Relaxed structures: Sc4RuInGa2

In Sc4RuInGa2, one Sc atom in 16 (14-fold site) was replaced by Zr or Hf. All runs used one cell of 32 atoms, in which the atoms and the lattice relaxed.

Sc4RuInGa2 (R-3m), relaxed in r2SCAN+SOC:
{"group": "R-3m", "cell": {"a": 4.751, "c": 23.165}, "sites": [["Ga", "6c", 0, 0, 0.2499], ["In", "3b", 0, 0, 0.5], ["Ru", "3a", 0, 0, 0], ["Sc", "6c", 0, 0, 0.1175], ["Sc", "6c", 0, 0, 0.3703]]}

Sc4RuInGa2 (R-3m), relaxed in HSE06:
{"group": "R-3m", "cell": {"a": 4.754, "c": 23.143}, "sites": [["Ga", "6c", 0, 0, 0.2499], ["In", "3b", 0, 0, 0.5], ["Ru", "3a", 0, 0, 0], ["Sc", "6c", 0, 0, 0.1173], ["Sc", "6c", 0, 0, 0.3703]]}

Sc4RuInGa2 (R-3m), relaxed in HSEsol:
{"group": "R-3m", "cell": {"a": 4.707, "c": 22.917}, "sites": [["Ga", "6c", 0, 0, 0.2499], ["In", "3b", 0, 0, 0.5], ["Ru", "3a", 0, 0, 0], ["Sc", "6c", 0, 0, 0.1175], ["Sc", "6c", 0, 0, 0.3703]]}

Zr substituting for Sc (14-fold site) in Sc4RuInGa2 (R-3m), 1 in 16, relaxed in r2SCAN:
{"group": "R3m", "cell": {"a": 9.511, "c": 23.194}, "sites": [["Ga", "3a", 0, 0, 0.2487], ["Ga", "3a", 0, 0, 0.7499], ["Ga", "9b", 0.1673, 0.3346, 0.0841], ["Ga", "9b", 0.1683, 0.3367, 0.5838], ["In", "3a", 0, 0, 0.4983], ["In", "9b", 0.1672, 0.3344, 0.8338], ["Ru", "3a", 0, 0, 0.9985], ["Ru", "9b", 0.1705, 0.341, 0.3331], ["Sc", "3a", 0, 0, 0.1169], ["Sc", "3a", 0, 0, 0.3695], ["Sc", "3a", 0, 0, 0.8816], ["Sc", "9b", 0.0001, 0.5, 0.6301], ["Sc", "9b", 0.1672, 0.3343, 0.2159], ["Sc", "9b", 0.1674, 0.3348, 0.4508], ["Sc", "9b", 0.1675, 0.3349, 0.7044], ["Zr", "3a", 0, 0, 0.6286]]}

Zr substituting for Sc (14-fold site) in Sc4RuInGa2 (R-3m), 1 in 16, relaxed in PBEsol:
{"group": "R3m", "cell": {"a": 9.426, "c": 22.992}, "sites": [["Ga", "3a", 0, 0, 0.2484], ["Ga", "3a", 0, 0, 0.7501], ["Ga", "9b", 0.1674, 0.3347, 0.0843], ["Ga", "9b", 0.1684, 0.3367, 0.5835], ["In", "3a", 0, 0, 0.4982], ["In", "9b", 0.1673, 0.3346, 0.8338], ["Ru", "3a", 0, 0, 0.9984], ["Ru", "9b", 0.1704, 0.3407, 0.3332], ["Sc", "3a", 0, 0, 0.1167], ["Sc", "3a", 0, 0, 0.3694], ["Sc", "3a", 0, 0, 0.8816], ["Sc", "9b", 0.0001, 0.5, 0.6301], ["Sc", "9b", 0.1673, 0.3345, 0.2161], ["Sc", "9b", 0.1674, 0.3349, 0.4508], ["Sc", "9b", 0.1674, 0.3349, 0.7044], ["Zr", "3a", 0, 0, 0.6286]]}

Zr substituting for Sc (14-fold site) in Sc4RuInGa2 (R-3m), 1 in 16, relaxed in r2SCAN+SOC:
{"group": "R3m", "cell": {"a": 9.51, "c": 23.19}, "sites": [["Ga", "3a", 0, 0, 0.2498], ["Ga", "3a", 0, 0, 0.7487], ["Ga", "9b", 0.1674, 0.3347, 0.584], ["Ga", "9b", 0.1684, 0.3367, 0.0838], ["In", "3a", 0, 0, 0.9982], ["In", "9b", 0.1672, 0.3345, 0.3339], ["Ru", "3a", 0, 0, 0.4984], ["Ru", "9b", 0.1705, 0.3409, 0.8331], ["Sc", "3a", 0, 0, 0.3815], ["Sc", "3a", 0, 0, 0.6169], ["Sc", "3a", 0, 0, 0.8695], ["Sc", "9b", 0, 0.5, 0.13], ["Sc", "9b", 0.1672, 0.3344, 0.7159], ["Sc", "9b", 0.1675, 0.3349, 0.9509], ["Sc", "9b", 0.1675, 0.3349, 0.2045], ["Zr", "3a", 0, 0, 0.1285]]}

Zr substituting for Sc (14-fold site) in Sc4RuInGa2 (R-3m), 1 in 16, relaxed in HSE06:
{"group": "R3m", "cell": {"a": 9.512, "c": 23.172}, "sites": [["Ga", "3a", 0, 0, 0.2498], ["Ga", "3a", 0, 0, 0.7488], ["Ga", "9b", 0.1671, 0.3342, 0.584], ["Ga", "9b", 0.1681, 0.3362, 0.0838], ["In", "3a", 0, 0, 0.9986], ["In", "9b", 0.167, 0.334, 0.3338], ["Ru", "3a", 0, 0, 0.4988], ["Ru", "9b", 0.1704, 0.3408, 0.833], ["Sc", "3a", 0, 0, 0.382], ["Sc", "3a", 0, 0, 0.6169], ["Sc", "3a", 0, 0, 0.8697], ["Sc", "9b", 0.1667, 0.3334, 0.4633], ["Sc", "9b", 0.167, 0.3341, 0.7161], ["Sc", "9b", 0.1673, 0.3346, 0.9505], ["Sc", "9b", 0.1674, 0.3349, 0.2044], ["Zr", "3a", 0, 0, 0.1286]]}

Zr substituting for Sc (14-fold site) in Sc4RuInGa2 (R-3m), 1 in 16, relaxed in HSEsol:
{"group": "R3m", "cell": {"a": 9.419, "c": 22.949}, "sites": [["Ga", "3a", 0, 0, 0.2499], ["Ga", "3a", 0, 0, 0.7489], ["Ga", "9b", 0.1672, 0.3344, 0.584], ["Ga", "9b", 0.1682, 0.3365, 0.0838], ["In", "3a", 0, 0, 0.9984], ["In", "9b", 0.167, 0.3341, 0.3338], ["Ru", "3a", 0, 0, 0.4988], ["Ru", "9b", 0.1701, 0.3402, 0.833], ["Sc", "3a", 0, 0, 0.3818], ["Sc", "3a", 0, 0, 0.6171], ["Sc", "3a", 0, 0, 0.8697], ["Sc", "9b", 0.1667, 0.3335, 0.4632], ["Sc", "9b", 0.1671, 0.3341, 0.7158], ["Sc", "9b", 0.1673, 0.3346, 0.9508], ["Sc", "9b", 0.1675, 0.335, 0.2045], ["Zr", "3a", 0, 0, 0.1285]]}

Hf substituting for Sc (14-fold site) in Sc4RuInGa2 (R-3m), 1 in 16, relaxed in r2SCAN:
{"group": "R3m", "cell": {"a": 9.506, "c": 23.178}, "sites": [["Ga", "3a", 0, 0, 0.2485], ["Ga", "3a", 0, 0, 0.7489], ["Ga", "9b", 0.1671, 0.3342, 0.0842], ["Ga", "9b", 0.1676, 0.3352, 0.584], ["Hf", "3a", 0, 0, 0.6287], ["In", "3a", 0, 0, 0.4987], ["In", "9b", 0.1675, 0.335, 0.8338], ["Ru", "3a", 0, 0, 0.9985], ["Ru", "9b", 0.1719, 0.3439, 0.3328], ["Sc", "3a", 0, 0, 0.1168], ["Sc", "3a", 0, 0, 0.3696], ["Sc", "3a", 0, 0, 0.8815], ["Sc", "9b", 0.0003, 0.5002, 0.6301], ["Sc", "9b", 0.1671, 0.3342, 0.7044], ["Sc", "9b", 0.1674, 0.3347, 0.216], ["Sc", "9b", 0.1675, 0.335, 0.4509]]}

Hf substituting for Sc (14-fold site) in Sc4RuInGa2 (R-3m), 1 in 16, relaxed in PBEsol:
{"group": "R3m", "cell": {"a": 9.422, "c": 22.979}, "sites": [["Ga", "3a", 0, 0, 0.2494], ["Ga", "3a", 0, 0, 0.7482], ["Ga", "9b", 0.1673, 0.3345, 0.5844], ["Ga", "9b", 0.1679, 0.3357, 0.0837], ["Hf", "3a", 0, 0, 0.1288], ["In", "3a", 0, 0, 0.9985], ["In", "9b", 0.1676, 0.3352, 0.3338], ["Ru", "3a", 0, 0, 0.4982], ["Ru", "9b", 0.1716, 0.3433, 0.833], ["Sc", "3a", 0, 0, 0.3814], ["Sc", "3a", 0, 0, 0.6165], ["Sc", "3a", 0, 0, 0.8695], ["Sc", "9b", 0.0003, 0.5001, 0.1301], ["Sc", "9b", 0.1672, 0.3343, 0.2043], ["Sc", "9b", 0.1675, 0.3349, 0.7162], ["Sc", "9b", 0.1675, 0.335, 0.9509]]}

Hf substituting for Sc (14-fold site) in Sc4RuInGa2 (R-3m), 1 in 16, relaxed in r2SCAN+SOC:
{"group": "R3m", "cell": {"a": 9.504, "c": 23.173}, "sites": [["Ga", "3a", 0, 0, 0.2488], ["Ga", "3a", 0, 0, 0.7485], ["Ga", "9b", 0.1671, 0.3343, 0.5842], ["Ga", "9b", 0.1676, 0.3351, 0.0841], ["Hf", "3a", 0, 0, 0.1287], ["In", "3a", 0, 0, 0.9987], ["In", "9b", 0.1675, 0.3351, 0.3338], ["Ru", "3a", 0, 0, 0.4984], ["Ru", "9b", 0.172, 0.3439, 0.8329], ["Sc", "3a", 0, 0, 0.3814], ["Sc", "3a", 0, 0, 0.6168], ["Sc", "3a", 0, 0, 0.8697], ["Sc", "9b", 0.0003, 0.5001, 0.1301], ["Sc", "9b", 0.1671, 0.3342, 0.2044], ["Sc", "9b", 0.1674, 0.3348, 0.7159], ["Sc", "9b", 0.1675, 0.3351, 0.951]]}

Hf substituting for Sc (14-fold site) in Sc4RuInGa2 (R-3m), 1 in 16, relaxed in HSE06:
{"group": "R3m", "cell": {"a": 9.51, "c": 23.161}, "sites": [["Ga", "3a", 0, 0, 0.2494], ["Ga", "3a", 0, 0, 0.7487], ["Ga", "9b", 0.1669, 0.3337, 0.5841], ["Ga", "9b", 0.1676, 0.3352, 0.0839], ["Hf", "3a", 0, 0, 0.1289], ["In", "3a", 0, 0, 0.9989], ["In", "9b", 0.1672, 0.3345, 0.3337], ["Ru", "3a", 0, 0, 0.4989], ["Ru", "9b", 0.1713, 0.3427, 0.8328], ["Sc", "3a", 0, 0, 0.3819], ["Sc", "3a", 0, 0, 0.6169], ["Sc", "3a", 0, 0, 0.8698], ["Sc", "9b", 0.0001, 0.5001, 0.13], ["Sc", "9b", 0.1671, 0.3343, 0.2043], ["Sc", "9b", 0.1672, 0.3344, 0.7161], ["Sc", "9b", 0.1673, 0.3346, 0.9506]]}

Hf substituting for Sc (14-fold site) in Sc4RuInGa2 (R-3m), 1 in 16, relaxed in HSEsol:
{"group": "R3m", "cell": {"a": 9.415, "c": 22.936}, "sites": [["Ga", "3a", 0, 0, 0.2494], ["Ga", "3a", 0, 0, 0.7487], ["Ga", "9b", 0.1669, 0.3339, 0.584], ["Ga", "9b", 0.1677, 0.3354, 0.0839], ["Hf", "3a", 0, 0, 0.1288], ["In", "3a", 0, 0, 0.9988], ["In", "9b", 0.1673, 0.3345, 0.3337], ["Ru", "3a", 0, 0, 0.4989], ["Ru", "9b", 0.1711, 0.3422, 0.8328], ["Sc", "3a", 0, 0, 0.3817], ["Sc", "3a", 0, 0, 0.6171], ["Sc", "3a", 0, 0, 0.8698], ["Sc", "9b", 0, 0.5, 0.1299], ["Sc", "9b", 0.1672, 0.3344, 0.7159], ["Sc", "9b", 0.1672, 0.3344, 0.2044], ["Sc", "9b", 0.1673, 0.3346, 0.9508]]}
